Relaxed structures: In3GaAlN5

In In3GaAlN5, one Ga atom in 4 was replaced by Ge or Pb. All runs used one cell of 40 atoms, in which the atoms and the lattice relaxed.

Ge substituting for Ga in In3GaAlN5 (R3m), 1 in 4, relaxed in PBE (VASP):
{"group": "R3m", "cell": {"a": 6.822, "c": 42.24}, "sites": [["Al", "3a", 0, 0, 0.198], ["Al", "9b", 0.005, 0.5025, 0.198], ["Ga", "9b", 0.1693, 0.3386, 0.1381], ["Ge", "3a", 0, 0, 0.8044], ["In", "3a", 0, 0, 0.0001], ["In", "3a", 0, 0, 0.404], ["In", "3a", 0, 0, 0.5954], ["In", "9b", 0.0017, 0.5008, 0.404], ["In", "9b", 0.1667, 0.3335, 0.929], ["In", "9b", 0.1668, 0.3335, 0.333], ["N", "3a", 0, 0, 0.052], ["N", "3a", 0, 0, 0.2421], ["N", "3a", 0, 0, 0.4566], ["N", "3a", 0, 0, 0.6464], ["N", "3a", 0, 0, 0.8498], ["N", "9b", 0.0002, 0.5001, 0.0512], ["N", "9b", 0.0007, 0.5003, 0.6467], ["N", "9b", 0.0099, 0.505, 0.4572], ["N", "9b", 0.1671, 0.3342, 0.1847], ["N", "9b", 0.1673, 0.3346, 0.5753]]}

Pb substituting for Ga in In3GaAlN5 (R3m), 1 in 4, spin-polarized, relaxed in PBE (VASP):
{"group": "R3m", "cell": {"a": 6.881, "c": 42.379}, "sites": [["Al", "3a", 0, 0, 0.698], ["Al", "9b", 0.0048, 0.5024, 0.6993], ["Ga", "9b", 0.0006, 0.5003, 0.3047], ["In", "3a", 0, 0, 0.097], ["In", "3a", 0, 0, 0.498], ["In", "3a", 0, 0, 0.9047], ["In", "9b", 0.0018, 0.5009, 0.4998], ["In", "9b", 0.1673, 0.3347, 0.4288], ["In", "9b", 0.1692, 0.3385, 0.2359], ["N", "3a", 0, 0, 0.148], ["N", "3a", 0, 0, 0.3556], ["N", "3a", 0, 0, 0.5489], ["N", "3a", 0, 0, 0.7422], ["N", "3a", 0, 0, 0.957], ["N", "9b", 0.0018, 0.5009, 0.5514], ["N", "9b", 0.0031, 0.5015, 0.7433], ["N", "9b", 0.1671, 0.3342, 0.685], ["N", "9b", 0.1678, 0.3357, 0.4799], ["N", "9b", 0.1838, 0.3676, 0.288], ["Pb", "3a", 0, 0, 0.3025]]}
